LaSc2In2Ga (I4/mmm)

This crystal was modelled from LaSc2In3 (P4/mmm) by replacing 33.3% of the In by Ga in an ordered pattern.

How was it computed?
The geometry is from r2SCAN (500 eV cutoff) under symmetry constraints. Values from PBEsol and the machine-learned potential PET-OMat-S follow a separate relaxation.

Computing times, on virtual CPUs of a shared Intel Xeon server
Method | k-points | One run
r2SCAN | 6×6×6 | 2.2 min on 1 CPU
PBEsol | 6×6×6 | 89 s on 1 CPU
r2SCAN+SOC | 6×6×6 | 2.5 min on 4 CPUs
PET-OMat-S | n/a | under 1 s on 1 CPU
One run is the wall time to compute the 12-atom cell from scratch, at fixed geometry with those k-points, plus any analysis of its bands, orbitals and charges, which differs between methods.

The density of states is a broadened average over interpolated bands, and can be 20% or more from the value at the Fermi level itself.

Where are the atoms?
The crystal is tetragonal (I4/mmm). Its primitive cell in POSCAR format:
LaSc2In2Ga
1.0
-3.6023 3.6023 0
-3.6023 -3.6023 0
3.6023 0 10.9965
Sc In Ga La
4 4 2 2
Direct
0.171 0.171 0.3421
0.671 0.671 0.3421
0.329 0.329 0.6579
0.829 0.829 0.6579
0.25 0.75 0.5
0.75 0.25 0.5
0.5983 0.0983 0.1966
0.9017 0.4017 0.8034
0.0997 0.5997 0.1995
0.4003 0.9003 0.8005
0 0 0
0.5 0.5 0

What does the calculation predict?
Property | r2SCAN | PBEsol | PET-OMat-S
Formation energy (eV/atom) | −0.570 | −0.519 | −0.476
Volume per atom (Å³) | 23.78 | 22.93 | 24.00
Bulk modulus (GPa) | n/a | 68 | n/a
Density of states within 0.4 eV of E_F (states/eV per atom) | 0.62 | 0.68 | n/a
Shear modulus (GPa) | n/a | 29 | n/a

It has no band gap in r2SCAN, and the states at the Fermi level are mainly Sc d and La d.

What is known of its stability?
At 0 K, r2SCAN finds no imaginary vibration at the zone centre, though PET-OMat-S finds almost no stiffness against one strain. Its r2SCAN energy of mixing from LaSc2In3 and LaSc2Ga3 in the P4/mmm structure is +24 meV/atom.